BaCaTa2O6 (I-42m)

This crystal was built from SrCaRu2O6 (I-42m; itself made from SrRuO3 by substitution) by replacing Ru by Ta, then replacing Sr by Ba.

Method
The geometry is from PBE (GPAW, 800 eV cutoff) under symmetry constraints. Values from the machine-learned potential MACE-MPA-0 and PBEsol (VASP) follow a separate relaxation.

Computing times, on virtual CPUs of a shared server
Method | k-points | One run
PBE (GPAW) | 8×8×8 | 3.8 min on 4 CPUs
PBEsol (VASP) | 8×8×8 | not given
r2SCAN (VASP) | 8×8×8 | not given
MACE-MPA-0 | n/a | under 1 s on 1 CPU
One run is the wall time to compute the 10-atom cell from scratch, at fixed geometry with those k-points, plus any analysis of its bands, orbitals and charges, which differs between methods.

The density of states is a broadened average over interpolated bands, and can be 20% or more from the value at the Fermi level itself.

Structure
The crystal is tetragonal (I-42m). Its primitive cell in fractional coordinates:
a, b, c = 5.765, 5.765, 5.765 Å; α, β, γ = 120.14°, 120.14°, 89.77°
O 0.0309 0.0309 0.5475
O 0.5165 0.9691 0
O 0.9691 0.5165 0
O 0.4835 0.4835 0.4525
O 0 0.5 0.5
O 0.5 0 0.5
Ca 0.5 0.5 0
Ba 0 0 0
Ta 0.75 0.25 0.5
Ta 0.25 0.75 0.5

Properties
Property | Method and value
Formation energy (eV/atom) | PBE gives −2.783, MACE-MPA-0 gives −2.952, PBEsol gives −2.930
Volume per atom (Å³) | PBE gives 13.52, MACE-MPA-0 gives 13.42, PBEsol gives 13.10
Density of states at E_F (states/eV per atom) | PBE gives 0.25, PBEsol gives 0.24

It has no band gap in PBE, and the states at the Fermi level are mainly Ta d.

Stability
At 0 K, MACE-MPA-0 finds it unstable, with imaginary vibration at the zone centre (down to 79i cm⁻¹).